Relaxed structures: WCrFeAl

One point defect at a time was put into WCrFeAl: Cr-on-Al antisite; Fe-on-Cr antisite; Al-on-W antisite. The perfect cell has 32 atoms. Its lattice was held, and the atoms relaxed.

A neutral Cr-on-Al antisite in WCrFeAl (F-43m), 32-atom cell, spin-polarized, relaxed in PBEsol:
{"group": "F-43m", "cell": {"a": 11.725}, "sites": [["Al", "4c", 0.25, 0.25, 0.25], ["Al", "24f", 0, 0, 0.2504], ["Cr", "4d", 0.25, 0.25, 0.75], ["Cr", "16e", 0.1245, 0.1245, 0.1245], ["Cr", "16e", 0.131, 0.131, 0.631], ["Fe", "16e", 0.1228, 0.1228, 0.3772], ["Fe", "16e", 0.1236, 0.1236, 0.8764], ["W", "4a", 0, 0, 0], ["W", "4b", 0, 0, 0.5], ["W", "24g", 0.0009, 0.25, 0.25]]}

A neutral Fe-on-Cr antisite in WCrFeAl (F-43m), 32-atom cell, spin-polarized, relaxed in PBEsol:
{"group": "F-43m", "cell": {"a": 11.725}, "sites": [["Al", "16e", 0.125, 0.125, 0.375], ["Al", "16e", 0.1259, 0.1259, 0.8741], ["Cr", "4c", 0.25, 0.25, 0.25], ["Cr", "24f", 0, 0, 0.2506], ["Fe", "4a", 0, 0, 0], ["Fe", "4b", 0, 0, 0.5], ["Fe", "4d", 0.25, 0.25, 0.75], ["Fe", "24g", 0.0001, 0.25, 0.25], ["W", "16e", 0.1246, 0.1246, 0.1246], ["W", "16e", 0.125, 0.125, 0.625]]}

A neutral Al-on-W antisite in WCrFeAl (F-43m), 32-atom cell, spin-polarized, relaxed in PBEsol:
{"group": "F-43m", "cell": {"a": 11.725}, "sites": [["Al", "4a", 0, 0, 0], ["Al", "4c", 0.25, 0.25, 0.25], ["Al", "4d", 0.25, 0.25, 0.75], ["Al", "24f", 0, 0, 0.2516], ["Cr", "16e", 0.1244, 0.1244, 0.1244], ["Cr", "16e", 0.1247, 0.1247, 0.6247], ["Fe", "16e", 0.1253, 0.1253, 0.8747], ["Fe", "16e", 0.1259, 0.1259, 0.3741], ["W", "4b", 0, 0, 0.5], ["W", "24g", 0.0017, 0.25, 0.75]]}
